Crystal record: LaMnC2 (P41)

This crystal was modelled from LaRuC2 (Cmcm; itself a constructed crystal) by relaxing it anew from a structure of space group P41, then replacing Ru by Mn.

VASP relaxed the cell in r2SCAN, with PBE PAW potentials (C, Mn_pv, La), a 520 eV cutoff, Gaussian smearing of 0.1 eV. A copy was also relaxed with PBEsol (VASP) and the machine-learned potential PET-OMat-S.

Computing times, on virtual CPUs of a shared Intel Xeon server
Method | k-points | One run
r2SCAN (VASP) | 8×8×2 | not given
r2SCAN (GPAW) | 8×8×2 | 2.2 h on 8 CPUs
PBEsol (VASP) | 8×8×2 | not given
HSE06 (VASP) | 5×5×1 | not given
PET-OMat-S | n/a | under 1 s on 1 CPU
One run is the wall time to compute the 16-atom cell from scratch, at fixed geometry with those k-points, plus any analysis of its bands, orbitals and charges, which differs between methods.

r2SCAN tends to overstate a metal's moments. The formation energy's elemental references include diamond-cubic C and antiferromagnetic fcc Mn. The spins were started parallel, and another order may lie lower.

The crystal is tetragonal (P41). Its primitive cell in extended XYZ format, in Å:
16
Lattice="3.9417 0 0 0 3.9417 0 0 0 14.9214" pbc="T T T"
C 0.494 2.498 2.11
C 1.444 0.494 5.841
C 3.447 1.444 9.571
C 2.498 3.447 13.301
C 1.434 1.334 6.968
C 2.607 1.434 10.699
C 2.507 2.607 14.429
C 1.334 2.507 3.238
Mn 1.462 1.43 8.968
Mn 2.512 1.462 12.698
Mn 2.48 2.512 1.507
Mn 1.43 2.48 5.237
La 0.53 0.516 0.012
La 3.426 0.53 3.742
La 3.412 3.426 7.472
La 0.516 3.412 11.203

Formation energy (eV/atom): r2SCAN gives −0.356, PBEsol gives −0.210, PET-OMat-S gives −0.199
Spin moment per atom (μB): r2SCAN gives 0.57, PBEsol gives 0.50
Volume per atom (Å³): r2SCAN gives 14.49, PBEsol gives 13.77, PET-OMat-S gives 14.14
Bulk modulus (GPa): PET-OMat-S gives 138

It has no band gap in r2SCAN.

At 0 K, PET-OMat-S finds no imaginary vibration in a supercell of 64 atoms.